Relaxed structures: Ca2Mg5Y

Films of Ca2Mg5Y with (100) faces were cut to different thicknesses. Each has the bulk's composition, and bare surfaces. Indices refer to the conventional cell of the ordered crystal (I4/mmm). On the tetragonal axes of the simpler crystal in which Mg and Y aren't told apart, (100) is of the type {110}. The in-plane lattice was held at the bulk's, and all atoms relaxed.

Ca2Mg5Y (I4/mmm), relaxed in r2SCAN+D3(BJ)-ATM:
{"group": "I4/mmm", "cell": {"a": 5.342, "c": 15.323}, "sites": [["Ca", "4e", 0, 0, 0.2544], ["Mg", "2b", 0, 0, 0.5], ["Mg", "8g", 0, 0.5, 0.1147], ["Y", "2a", 0, 0, 0]]}

The (100) surface of Ca2Mg5Y (I4/mmm), 5.3 Å film, relaxed in r2SCAN:
16
Lattice="5.3796 0 0 0 15.4037 0 0 0 15.666" pbc="T T F"
Ca 2.69 3.772 6.434
Mg 0 5.78 6.381
Mg 0 9.623 6.381
Ca 2.69 11.632 6.434
Y 2.69 7.702 6.472
Mg 0 1.733 6.662
Mg 0 13.671 6.662
Mg 2.69 0 7.002
Mg 0 7.702 8.664
Mg 2.69 5.969 9.004
Mg 2.69 9.435 9.004
Y 0 0 9.194
Ca 0 3.93 9.232
Ca 0 11.474 9.232
Mg 2.69 1.922 9.285
Mg 2.69 13.482 9.285

The (100) surface of Ca2Mg5Y (I4/mmm), 5.3 Å film, relaxed in PBEsol:
16
Lattice="5.332 0 0 0 15.2235 0 0 0 15.666" pbc="T T F"
Mg 0 5.778 6.362
Mg 0 9.446 6.362
Mg 0 1.746 6.461
Ca 2.666 3.773 6.547
Ca 2.666 11.45 6.547
Mg 0 13.478 6.461
Y 2.666 7.612 6.734
Mg 2.666 0 6.889
Mg 0 7.612 8.777
Y 0 0 8.932
Ca 0 3.838 9.119
Ca 0 11.385 9.119
Mg 2.666 5.866 9.205
Mg 2.666 9.358 9.205
Mg 2.666 1.834 9.304
Mg 2.666 13.39 9.304

The (100) surface of Ca2Mg5Y (I4/mmm), 5.3 Å film, relaxed in r2SCAN+D3(BJ)-ATM:
16
Lattice="5.3434 0 0 0 15.3132 0 0 0 15.666" pbc="T T F"
Ca 2.672 3.723 6.329
Y 2.672 7.657 6.331
Ca 2.672 11.59 6.329
Mg 0 5.703 6.434
Mg 0 9.61 6.434
Mg 0 1.733 6.79
Mg 0 13.58 6.79
Mg 2.672 0 7.018
Mg 0 7.657 8.648
Mg 2.672 5.924 8.876
Mg 2.672 9.39 8.876
Mg 2.672 1.954 9.232
Mg 2.672 13.36 9.232
Y 0 0 9.335
Ca 0 3.933 9.337
Ca 0 11.38 9.337

The (100) surface of Ca2Mg5Y (I4/mmm), 8.0 Å film, relaxed in r2SCAN:
24
Lattice="5.3796 0 0 0 15.4037 0 0 0 18.332" pbc="T T F"
Ca 2.69 3.843 6.296
Ca 2.69 11.561 6.296
Mg 0 1.679 6.532
Mg 0 5.982 6.514
Y 2.69 7.702 6.535
Mg 0 9.421 6.514
Mg 0 13.724 6.532
Mg 2.69 0 6.845
Y 0 0 9.166
Mg 2.69 1.969 9.166
Ca 0 3.959 9.166
Mg 2.69 5.868 9.166
Mg 0 7.702 9.166
Mg 2.69 9.535 9.166
Ca 0 11.445 9.166
Mg 2.69 13.435 9.166
Mg 2.69 0 11.487
Mg 0 1.679 11.8
Mg 0 5.982 11.818
Y 2.69 7.702 11.797
Mg 0 9.421 11.818
Mg 0 13.724 11.8
Ca 2.69 3.843 12.036
Ca 2.69 11.561 12.036

The (100) surface of Ca2Mg5Y (I4/mmm), 8.0 Å film, relaxed in PBEsol:
24
Lattice="5.332 0 0 0 15.2235 0 0 0 18.332" pbc="T T F"
Ca 2.666 3.823 6.304
Ca 2.666 11.401 6.304
Mg 0 5.903 6.517
Mg 0 9.32 6.517
Mg 0 1.693 6.567
Y 2.666 7.612 6.591
Mg 0 13.53 6.567
Mg 2.666 0 6.877
Y 0 0 9.166
Mg 2.666 1.986 9.166
Ca 0 3.928 9.166
Mg 2.666 5.774 9.166
Mg 0 7.612 9.166
Mg 2.666 9.449 9.166
Ca 0 11.296 9.166
Mg 2.666 13.238 9.166
Mg 2.666 0 11.455
Y 2.666 7.612 11.741
Mg 0 1.693 11.765
Mg 0 5.903 11.815
Mg 0 9.32 11.815
Mg 0 13.53 11.765
Ca 2.666 3.823 12.028
Ca 2.666 11.401 12.028

The (100) surface of Ca2Mg5Y (I4/mmm), 8.0 Å film, relaxed in r2SCAN+D3(BJ)-ATM:
24
Lattice="5.3434 0 0 0 15.3132 0 0 0 18.332" pbc="T T F"
Ca 2.672 3.813 6.297
Ca 2.672 11.5 6.297
Mg 0 1.67 6.538
Mg 0 5.937 6.529
Y 2.672 7.657 6.54
Mg 0 9.376 6.529
Mg 0 13.643 6.538
Mg 2.672 0 6.849
Y 0 0 9.166
Mg 2.672 1.96 9.166
Ca 0 3.933 9.166
Mg 2.672 5.831 9.166
Mg 0 7.657 9.166
Mg 2.672 9.482 9.166
Ca 0 11.381 9.166
Mg 2.672 13.354 9.166
Mg 2.672 0 11.483
Mg 0 1.67 11.794
Mg 0 5.937 11.803
Y 2.672 7.657 11.792
Mg 0 9.376 11.803
Mg 0 13.643 11.794
Ca 2.672 3.813 12.035
Ca 2.672 11.5 12.035

The (100) surface of Ca2Mg5Y (I4/mmm), 10.7 Å film, relaxed in r2SCAN:
32
Lattice="5.3796 0 0 0 15.4037 0 0 0 20.998" pbc="T T F"
Ca 2.69 3.804 6.301
Ca 2.69 11.6 6.301
Mg 0 1.627 6.501
Mg 0 5.986 6.506
Y 2.69 7.702 6.548
Mg 0 9.418 6.506
Mg 0 13.777 6.501
Mg 2.69 0 6.864
Ca 0 3.899 9.052
Mg 2.69 5.844 9.123
Mg 2.69 9.56 9.123
Ca 0 11.505 9.052
Y 0 0 9.208
Mg 2.69 1.876 9.235
Mg 0 7.702 9.196
Mg 2.69 13.527 9.235
Mg 2.69 0 11.802
Mg 0 5.826 11.763
Y 2.69 7.702 11.79
Mg 0 9.578 11.763
Mg 0 1.858 11.875
Ca 2.69 3.803 11.946
Ca 2.69 11.601 11.946
Mg 0 13.546 11.875
Mg 0 7.702 14.134
Y 0 0 14.45
Mg 2.69 1.716 14.492
Mg 2.69 6.075 14.497
Mg 2.69 9.329 14.497
Mg 2.69 13.688 14.492
Ca 0 3.898 14.697
Ca 0 11.506 14.697

The (100) surface of Ca2Mg5Y (I4/mmm), 10.7 Å film, relaxed in PBEsol:
32
Lattice="5.332 0 0 0 15.2235 0 0 0 20.998" pbc="T T F"
Ca 2.666 3.806 6.355
Ca 2.666 11.417 6.355
Mg 0 1.65 6.482
Mg 0 5.921 6.469
Mg 0 9.303 6.469
Mg 0 13.574 6.482
Y 2.666 7.612 6.704
Mg 2.666 0 6.897
Ca 0 3.868 9.017
Ca 0 11.356 9.017
Y 0 0 9.122
Mg 2.666 5.762 9.234
Mg 0 7.612 9.189
Mg 2.666 9.462 9.234
Mg 2.666 1.878 9.264
Mg 2.666 13.346 9.264
Mg 0 5.734 11.734
Mg 0 9.489 11.734
Mg 2.666 0 11.809
Mg 0 1.85 11.764
Mg 0 13.373 11.764
Y 2.666 7.612 11.876
Ca 2.666 3.744 11.981
Ca 2.666 11.48 11.981
Mg 0 7.612 14.101
Y 0 0 14.294
Mg 2.666 1.691 14.529
Mg 2.666 5.962 14.516
Mg 2.666 9.261 14.516
Mg 2.666 13.533 14.529
Ca 0 3.806 14.643
Ca 0 11.418 14.643

The (100) surface of Ca2Mg5Y (I4/mmm), 10.7 Å film, relaxed in r2SCAN+D3(BJ)-ATM:
32
Lattice="5.3434 0 0 0 15.3132 0 0 0 20.998" pbc="T T F"
Ca 2.672 3.771 6.307
Ca 2.672 11.542 6.307
Mg 0 1.617 6.525
Mg 0 5.94 6.534
Y 2.672 7.657 6.535
Mg 0 9.373 6.534
Mg 0 13.696 6.525
Mg 2.672 0 6.872
Ca 0 3.875 9.07
Mg 2.672 5.812 9.11
Mg 2.672 9.501 9.11
Ca 0 11.438 9.07
Y 0 0 9.233
Mg 2.672 1.864 9.237
Mg 0 7.657 9.205
Mg 2.672 13.449 9.237
Mg 2.672 0 11.793
Mg 0 5.792 11.761
Y 2.672 7.657 11.765
Mg 0 9.521 11.761
Mg 0 1.845 11.888
Ca 2.672 3.782 11.928
Ca 2.672 11.532 11.928
Mg 0 13.468 11.888
Mg 0 7.657 14.126
Y 0 0 14.463
Mg 2.672 1.716 14.464
Mg 2.672 6.04 14.473
Mg 2.672 9.273 14.473
Mg 2.672 13.597 14.464
Ca 0 3.886 14.691
Ca 0 11.428 14.691

The (100) surface of Ca2Mg5Y (I4/mmm), 13.3 Å film, relaxed in r2SCAN:
40
Lattice="5.3796 0 0 0 15.4037 0 0 0 23.664" pbc="T T F"
Ca 2.69 3.817 6.306
Ca 2.69 11.587 6.306
Y 2.69 7.702 6.401
Mg 0 1.646 6.519
Mg 0 6.003 6.515
Mg 0 9.401 6.515
Mg 0 13.758 6.519
Mg 2.69 0 6.829
Ca 0 3.94 9.08
Mg 2.69 5.94 9.064
Mg 2.69 9.464 9.064
Ca 0 11.464 9.08
Y 0 0 9.214
Mg 2.69 1.85 9.203
Mg 0 7.702 9.206
Mg 2.69 13.554 9.203
Mg 2.69 0 11.832
Mg 0 1.853 11.832
Ca 2.69 3.861 11.832
Mg 0 5.931 11.832
Y 2.69 7.702 11.832
Mg 0 9.472 11.832
Ca 2.69 11.543 11.832
Mg 0 13.551 11.832
Y 0 0 14.45
Mg 2.69 1.85 14.461
Mg 0 7.702 14.458
Mg 2.69 13.554 14.461
Ca 0 3.94 14.584
Mg 2.69 5.94 14.6
Mg 2.69 9.464 14.6
Ca 0 11.464 14.584
Mg 2.69 0 16.835
Mg 0 1.646 17.145
Mg 0 6.003 17.149
Mg 0 9.401 17.149
Mg 0 13.758 17.145
Y 2.69 7.702 17.263
Ca 2.69 3.817 17.358
Ca 2.69 11.587 17.358

The (100) surface of Ca2Mg5Y (I4/mmm), 13.3 Å film, relaxed in PBEsol:
40
Lattice="5.332 0 0 0 15.2235 0 0 0 23.664" pbc="T T F"
Ca 2.666 3.797 6.354
Ca 2.666 11.427 6.354
Mg 0 5.921 6.537
Y 2.666 7.612 6.476
Mg 0 9.303 6.537
Mg 0 1.655 6.564
Mg 0 13.568 6.564
Mg 2.666 0 6.868
Ca 0 3.893 9.102
Mg 2.666 5.858 9.102
Mg 2.666 9.365 9.102
Ca 0 11.33 9.102
Y 0 0 9.22
Mg 2.666 1.846 9.229
Mg 0 7.612 9.217
Mg 2.666 13.377 9.229
Mg 2.666 0 11.832
Mg 0 1.83 11.832
Ca 2.666 3.826 11.832
Mg 0 5.858 11.832
Y 2.666 7.612 11.832
Mg 0 9.366 11.832
Ca 2.666 11.398 11.832
Mg 0 13.393 11.832
Y 0 0 14.444
Mg 2.666 1.846 14.435
Mg 0 7.612 14.447
Mg 2.666 13.377 14.435
Ca 0 3.893 14.562
Mg 2.666 5.858 14.562
Mg 2.666 9.365 14.562
Ca 0 11.33 14.562
Mg 2.666 0 16.796
Mg 0 1.655 17.1
Mg 0 5.921 17.127
Mg 0 9.303 17.127
Mg 0 13.568 17.1
Y 2.666 7.612 17.188
Ca 2.666 3.797 17.31
Ca 2.666 11.427 17.31

The (100) surface of Ca2Mg5Y (I4/mmm), 13.3 Å film, relaxed in r2SCAN+D3(BJ)-ATM:
40
Lattice="5.3434 0 0 0 15.3132 0 0 0 23.664" pbc="T T F"
Ca 2.672 3.788 6.325
Ca 2.672 11.525 6.325
Y 2.672 7.657 6.42
Mg 0 1.637 6.547
Mg 0 5.959 6.545
Mg 0 9.355 6.545
Mg 0 13.676 6.547
Mg 2.672 0 6.85
Ca 0 3.918 9.097
Mg 2.672 5.902 9.077
Mg 2.672 9.411 9.077
Ca 0 11.395 9.097
Y 0 0 9.237
Mg 2.672 1.842 9.217
Mg 0 7.657 9.221
Mg 2.672 13.471 9.217
Mg 2.672 0 11.832
Mg 0 1.849 11.832
Ca 2.672 3.834 11.832
Mg 0 5.891 11.832
Y 2.672 7.657 11.832
Mg 0 9.422 11.832
Ca 2.672 11.479 11.832
Mg 0 13.465 11.832
Y 0 0 14.427
Mg 2.672 1.842 14.447
Mg 0 7.657 14.443
Mg 2.672 13.471 14.447
Ca 0 3.918 14.567
Mg 2.672 5.902 14.587
Mg 2.672 9.411 14.587
Ca 0 11.395 14.567
Mg 2.672 0 16.814
Mg 0 1.637 17.117
Mg 0 5.959 17.119
Mg 0 9.355 17.119
Mg 0 13.676 17.117
Y 2.672 7.657 17.244
Ca 2.672 3.788 17.339
Ca 2.672 11.525 17.339
